Crystal record: HfZr4Ta2N7 (C2/m)

This crystal was modelled from HfZr4Nb2N7 (C2/m; itself made from ZrN by substitution) by replacing Nb by Ta.

Method
Structure relaxed by PBE in the program VASP. Relaxed separately: the machine-learned potential PET-MAD-S 1.6.

Computing times, on virtual CPUs of a shared server
Method | k-points | One run
PBE (VASP) | 10×10×3 | 3.4 min on 8 CPUs
TPSS (VASP) | 10×10×3 | 5 min on 12 CPUs
PET-MAD-S 1.6 | n/a | under 1 s on 1 CPU
One run is the wall time to compute the 14-atom cell from scratch, at fixed geometry with those k-points, plus any analysis of its bands, orbitals and charges, which differs between methods.

The density of states is a broadened average over interpolated bands, and can be 20% or more from the value at the Fermi level itself. The k-mesh alone can make changes of about 3% in the density of states, so its trend here is hardly resolved.

Structure
data_HfZr4Ta2N7
_symmetry_space_group_name_H-M 'C2/m'
_symmetry_Int_Tables_number 12
_cell_length_a 10.616
_cell_length_b 3.207
_cell_length_c 9.618
_cell_angle_alpha 90
_cell_angle_beta 95.74
_cell_angle_gamma 90
loop_
_atom_site_label
_atom_site_fract_x
_atom_site_fract_y
_atom_site_fract_z
N1 0 0 0
N2 0.2897 0 0.1439
N3 0.5655 0 0.2864
N4 0.137 0 0.574
Zr1 0.2162 0 0.3567
Zr2 0.6426 0 0.0724
Ta1 0.0728 0 0.7881
Hf1 0 0.5 0.5

Properties
Property | Method and value
Formation energy (eV/atom) | PBE gives −1.518, PET-MAD-S 1.6 gives −1.685
Volume per atom (Å³) | PBE gives 11.63, PET-MAD-S 1.6 gives 11.65
Bulk modulus (GPa) | PET-MAD-S 1.6 gives 225
Density of states within 0.4 eV of E_F (states/eV per atom) | PBE gives 0.34

It has no band gap in PBE, and the states at the Fermi level are mainly Zr d and Ta d.

Stability
At 0 K, PET-MAD-S 1.6 finds it unstable, with imaginary vibration in a supercell of 56 atoms (down to 130i cm⁻¹).